Relaxed structures: PtAu

In PtAu, a fraction x of the Pt atoms was replaced by Ni. Every composition used one cell of 8 atoms with 4 of these sites, and the atoms and the lattice relaxed.

NiPt3Au4 (R-3m), spin-polarized, relaxed in PBEsol:
{"group": "R-3m", "cell": {"a": 5.588, "c": 13.738}, "sites": [["Au", "3b", 0, 0, 0.5], ["Au", "9d", 0, 0.5, 0.5], ["Ni", "3a", 0, 0, 0], ["Pt", "9e", 0, 0.5, 0]]}

NiPtAu2 (P2/m), spin-polarized, relaxed in r2SCAN:
{"group": "P2/m", "cell": {"a": 4.766, "b": 2.861, "c": 4.792, "beta": 108.6}, "sites": [["Au", "1a", 0, 0, 0], ["Au", "1f", 0, 0.5, 0.5], ["Ni", "1e", 0.5, 0.5, 0], ["Pt", "1g", 0.5, 0, 0.5]]}

NiPtAu2 (P2/m), spin-polarized, relaxed in PBEsol:
{"group": "P2/m", "cell": {"a": 4.755, "b": 2.804, "c": 4.762, "beta": 109.09}, "sites": [["Au", "1a", 0, 0, 0], ["Au", "1f", 0, 0.5, 0.5], ["Ni", "1e", 0.5, 0.5, 0], ["Pt", "1g", 0.5, 0, 0.5]]}

NiPtAu2 (P2/m), spin-polarized, relaxed in r2SCAN+rVV10:
{"group": "P2/m", "cell": {"a": 4.745, "b": 2.845, "c": 4.772, "beta": 108.64}, "sites": [["Au", "1a", 0, 0, 0], ["Au", "1f", 0, 0.5, 0.5], ["Ni", "1e", 0.5, 0.5, 0], ["Pt", "1g", 0.5, 0, 0.5]]}

NiPtAu2 (P2/m), spin-polarized, relaxed in HSE06:
{"group": "P2/m", "cell": {"a": 4.766, "b": 2.897, "c": 4.799, "beta": 107.93}, "sites": [["Au", "1a", 0, 0, 0], ["Au", "1f", 0, 0.5, 0.5], ["Ni", "1e", 0.5, 0.5, 0], ["Pt", "1g", 0.5, 0, 0.5]]}

Ni3PtAu4 (R-3m), spin-polarized, relaxed in PBEsol:
{"group": "R-3m", "cell": {"a": 5.531, "c": 13.141}, "sites": [["Au", "3b", 0, 0, 0.5], ["Au", "9d", 0, 0.5, 0.5], ["Ni", "9e", 0, 0.5, 0], ["Pt", "3a", 0, 0, 0]]}

NiAu (R-3m), spin-polarized, relaxed in r2SCAN:
{"group": "R-3m", "cell": {"a": 2.816, "c": 12.654}, "sites": [["Au", "3a", 0, 0, 0], ["Ni", "3b", 0, 0, 0.5]]}

NiAu (R-3m), spin-polarized, relaxed in r2SCAN+rVV10:
{"group": "R-3m", "cell": {"a": 2.798, "c": 12.618}, "sites": [["Au", "3a", 0, 0, 0], ["Ni", "3b", 0, 0, 0.5]]}

NiAu (R-3m), spin-polarized, relaxed in HSE06 (doubtful):
{"group": "R-3m", "cell": {"a": 2.837, "c": 12.962}, "sites": [["Au", "3a", 0, 0, 0], ["Ni", "3b", 0, 0, 0.5]]}
